Relaxed structures: Bi2InSbTe6

One point defect at a time was put into a sheet of Bi2InSbTe6: Te vacancy (next to 3 Bi, 1 In and 2 Sb); Sb-on-Bi antisite (site 1 of 2); Bi vacancy (site 2 of 2). The perfect cell has 20 atoms. Its lattice was held, and the atoms relaxed.

A sheet of Bi2InSbTe6, relaxed in PBEsol (VASP):
20
Lattice="4.2862 7.4283 0 -8.5725 0 0 0 0 20.3855" pbc="T T F"
Te -6.429 1.218 6.534
Te -2.143 1.218 6.534
Te -4.286 5.019 6.529
Te 0 5.019 6.529
Sb -2.143 6.207 8.225
Sb 2.143 6.207 8.225
Bi -4.286 2.477 8.269
Bi 0 2.477 8.269
Te -4.286 7.347 10.2
Te 0 7.347 10.2
Te -2.143 3.836 10.302
Te 2.143 3.836 10.302
Bi -6.429 1.227 12.195
Bi -2.143 1.227 12.195
In -4.286 4.907 12.266
In 0 4.907 12.266
Te -2.143 6.113 13.783
Te 2.143 6.113 13.783
Te -4.286 2.505 13.895
Te 0 2.505 13.895

A neutral Te vacancy (next to 3 Bi, 1 In and 2 Sb) in a sheet of Bi2InSbTe6, 20-atom cell, relaxed in PBEsol (VASP):
19
Lattice="4.2862 7.4283 0 -8.5725 0 0 0 0 20.3855" pbc="T T F"
Te -6.419 1.279 6.534
Te -2.153 1.279 6.534
Te 0 5.119 6.537
Te -4.286 5.029 6.876
Bi 0 2.564 8.284
Sb -2.051 6.359 8.267
Sb 2.051 6.359 8.267
Bi -4.286 2.326 8.409
Te 0 0.001 10.177
Te -2.119 3.883 10.292
Te 2.119 3.883 10.292
Bi -6.281 1.182 12.035
Bi -2.291 1.182 12.035
In 0 4.669 12.346
In -4.286 4.952 12.259
Te 0 2.146 13.718
Te -2.071 6.113 13.734
Te 2.071 6.113 13.734
Te -4.286 2.505 13.864

A neutral Sb-on-Bi antisite (site 1 of 2) in a sheet of Bi2InSbTe6, 20-atom cell, relaxed in PBEsol (VASP):
20
Lattice="4.2862 7.4283 0 -8.5725 0 0 0 0 20.3855" pbc="T T F"
Te -6.429 1.22 6.534
Te -4.296 5.026 6.547
Te 0.009 5.026 6.547
Te -2.143 1.2 6.553
Sb -2.143 6.205 8.219
Bi -4.285 2.478 8.27
Bi -0.001 2.478 8.27
Sb 2.143 6.208 8.291
Te -4.268 7.359 10.22
Te -0.019 7.359 10.22
Te -2.143 3.838 10.307
Te 2.143 3.81 10.315
Sb -6.429 1.229 12.182
Bi -2.143 1.216 12.177
In -4.293 4.912 12.254
In 0.007 4.912 12.254
Te -2.143 6.172 13.747
Te 2.143 6.114 13.783
Te -4.346 2.476 13.854
Te 0.059 2.476 13.854

A neutral Bi vacancy (site 2 of 2) in a sheet of Bi2InSbTe6, 20-atom cell, spin-polarized, relaxed in PBEsol (VASP):
19
Lattice="4.2862 7.4283 0 -8.5725 0 0 0 0 20.3855" pbc="T T F"
Te 0 6.653 6.25
Te -4.286 4.754 6.539
Te -7.173 1.156 6.7
Te -1.399 1.156 6.7
Sb -2.207 6.171 8.158
Sb 2.207 6.171 8.158
Bi -4.286 2.443 8.447
Te -6.439 3.577 10.124
Te -2.133 3.577 10.124
Te 0 6.948 10.329
Te -4.286 7.122 10.254
In -4.286 4.786 11.969
Bi -6.427 1.143 12.157
Bi -2.145 1.143 12.157
In 0 5.224 12.737
Te 0 2.555 13.737
Te -4.286 2.504 13.781
Te -2.387 6.077 13.906
Te 2.387 6.077 13.906
